Relaxed structures: Ba3Sr4

Films of Ba3Sr4 with (101) faces were cut to different thicknesses. Each has the bulk's composition, and bare surfaces. Indices refer to the conventional cell of the ordered crystal (I4/mmm). On the cubic axes of the simpler crystal in which Sr and Ba aren't told apart, (101) is of the type {710}. The in-plane lattice was held at the bulk's, and all atoms relaxed.

Ba3Sr4 (I4/mmm), relaxed in r2SCAN+D4:
{"group": "I4/mmm", "cell": {"a": 4.985, "c": 33.319}, "sites": [["Ba", "2a", 0, 0, 0], ["Ba", "4e", 0, 0, 0.2873], ["Sr", "4e", 0, 0, 0.1405], ["Sr", "4e", 0, 0, 0.4278]]}

The (101) surface of Ba3Sr4 (I4/mmm), 4.7 Å film, relaxed in r2SCAN:
7
Lattice="5.0037 0 0 -2.5019 16.9214 0 0 0 17.0613" pbc="T T F"
Sr 2.502 2.44 6.366
Ba 2.502 6.87 6.86
Sr 2.502 11.394 7.768
Ba 2.502 16.221 8.531
Sr 0 4.127 9.294
Ba 0 8.651 10.201
Sr 0 13.081 10.695

The (101) surface of Ba3Sr4 (I4/mmm), 4.7 Å film, relaxed in PBEsol:
7
Lattice="4.7968 0 0 -2.3984 16.6686 0 0 0 17.0613" pbc="T T F"
Sr 2.398 2.418 6.453
Ba 2.398 6.737 6.929
Sr 2.398 11.194 7.707
Ba 2.398 15.979 8.531
Sr 0 4.095 9.354
Ba 0 8.552 10.132
Sr 0 12.871 10.608

The (101) surface of Ba3Sr4 (I4/mmm), 4.7 Å film, relaxed in r2SCAN+D4:
7
Lattice="4.9834 0 0 -2.4917 16.8525 0 0 0 17.0613" pbc="T T F"
Sr 2.492 2.429 6.346
Ba 2.492 6.85 6.853
Sr 2.492 11.358 7.775
Ba 2.492 16.155 8.531
Sr 0 4.1 9.286
Ba 0 8.608 10.208
Sr 0 13.028 10.716

The (101) surface of Ba3Sr4 (I4/mmm), 9.5 Å film, relaxed in r2SCAN:
14
Lattice="5.0037 0 0 -2.5019 16.9214 0 0 0 21.8073" pbc="T T F"
Sr 2.502 2.39 6.446
Ba 2.502 6.901 6.949
Sr 2.502 11.477 7.901
Ba 2.502 16.1 8.321
Sr 0 4.085 9.212
Ba 0 8.787 10.005
Sr 0 13.482 10.763
Sr 2.502 1.338 11.044
Ba 2.502 6.034 11.802
Sr 2.502 10.736 12.595
Ba 2.502 15.642 13.487
Sr 0 3.344 13.906
Ba 0 7.919 14.858
Sr 0 12.43 15.361

The (101) surface of Ba3Sr4 (I4/mmm), 9.5 Å film, relaxed in PBEsol:
14
Lattice="4.7968 0 0 -2.3984 16.6686 0 0 0 21.8073" pbc="T T F"
Sr 2.398 2.309 6.609
Ba 2.398 6.755 7.066
Sr 2.398 11.283 7.971
Ba 2.398 15.841 8.417
Sr 0 4.037 9.297
Ba 0 8.625 10.006
Sr 0 13.27 10.764
Sr 2.398 1.329 11.043
Ba 2.398 5.975 11.801
Sr 2.398 10.562 12.51
Ba 2.398 15.426 13.39
Sr 0 3.316 13.836
Ba 0 7.844 14.741
Sr 0 12.29 15.199

The (101) surface of Ba3Sr4 (I4/mmm), 9.5 Å film, relaxed in r2SCAN+D4:
14
Lattice="4.9834 0 0 -2.4917 16.8525 0 0 0 21.8073" pbc="T T F"
Sr 2.492 2.389 6.424
Ba 2.492 6.885 6.947
Sr 2.492 11.438 7.897
Ba 2.492 16.038 8.305
Sr 0 4.062 9.205
Ba 0 8.756 10.01
Sr 0 13.438 10.762
Sr 2.492 1.322 11.046
Ba 2.492 6.005 11.797
Sr 2.492 10.698 12.602
Ba 2.492 15.575 13.503
Sr 0 3.323 13.911
Ba 0 7.875 14.86
Sr 0 12.371 15.383

The (101) surface of Ba3Sr4 (I4/mmm), 14.2 Å film, relaxed in r2SCAN:
21
Lattice="5.0037 0 0 -2.5019 16.9214 0 0 0 26.5533" pbc="T T F"
Sr 2.502 2.417 6.357
Ba 2.502 6.899 6.906
Sr 2.502 11.504 7.607
Ba 2.502 16.098 8.144
Sr 0 4.079 9.163
Ba 0 8.935 9.926
Sr 0 13.423 10.519
Sr 2.502 1.261 10.988
Ba 2.502 6.091 11.83
Sr 2.502 10.885 12.772
Ba 2.502 15.521 13.277
Sr 0 3.236 13.781
Ba 0 8.029 14.723
Sr 0 12.86 15.565
Sr 2.502 0.697 16.034
Ba 2.502 5.185 16.627
Sr 2.502 10.041 17.391
Ba 2.502 14.943 18.41
Sr 0 2.616 18.946
Ba 0 7.222 19.647
Sr 0 11.703 20.196

The (101) surface of Ba3Sr4 (I4/mmm), 14.2 Å film, relaxed in PBEsol:
21
Lattice="4.7968 0 0 -2.3984 16.6686 0 0 0 26.5533" pbc="T T F"
Sr 2.398 2.348 6.576
Ba 2.398 6.768 7.18
Sr 2.398 11.3 7.789
Ba 2.398 15.833 8.28
Sr 0 3.998 9.328
Ba 0 8.8 10.075
Sr 0 13.222 10.609
Sr 2.398 1.202 11.046
Ba 2.398 6.004 11.889
Sr 2.398 10.74 12.808
Ba 2.398 15.289 13.277
Sr 0 3.169 13.746
Ba 0 7.905 14.664
Sr 0 12.708 15.507
Sr 2.398 0.687 15.945
Ba 2.398 5.109 16.479
Sr 2.398 9.912 17.226
Ba 2.398 14.745 18.273
Sr 0 2.61 18.765
Ba 0 7.142 19.374
Sr 0 11.561 19.977

The (101) surface of Ba3Sr4 (I4/mmm), 14.2 Å film, relaxed in r2SCAN+D4:
21
Lattice="4.9834 0 0 -2.4917 16.8525 0 0 0 26.5533" pbc="T T F"
Sr 2.492 2.416 6.351
Ba 2.492 6.883 6.908
Sr 2.492 11.466 7.605
Ba 2.492 16.037 8.144
Sr 0 4.065 9.166
Ba 0 8.904 9.932
Sr 0 13.374 10.522
Sr 2.492 1.253 10.992
Ba 2.492 6.07 11.833
Sr 2.492 10.841 12.776
Ba 2.492 15.458 13.277
Sr 0 3.222 13.777
Ba 0 7.993 14.72
Sr 0 12.81 15.562
Sr 2.492 0.689 16.031
Ba 2.492 5.159 16.621
Sr 2.492 9.998 17.387
Ba 2.492 14.878 18.41
Sr 0 2.597 18.949
Ba 0 7.18 19.645
Sr 0 11.647 20.202
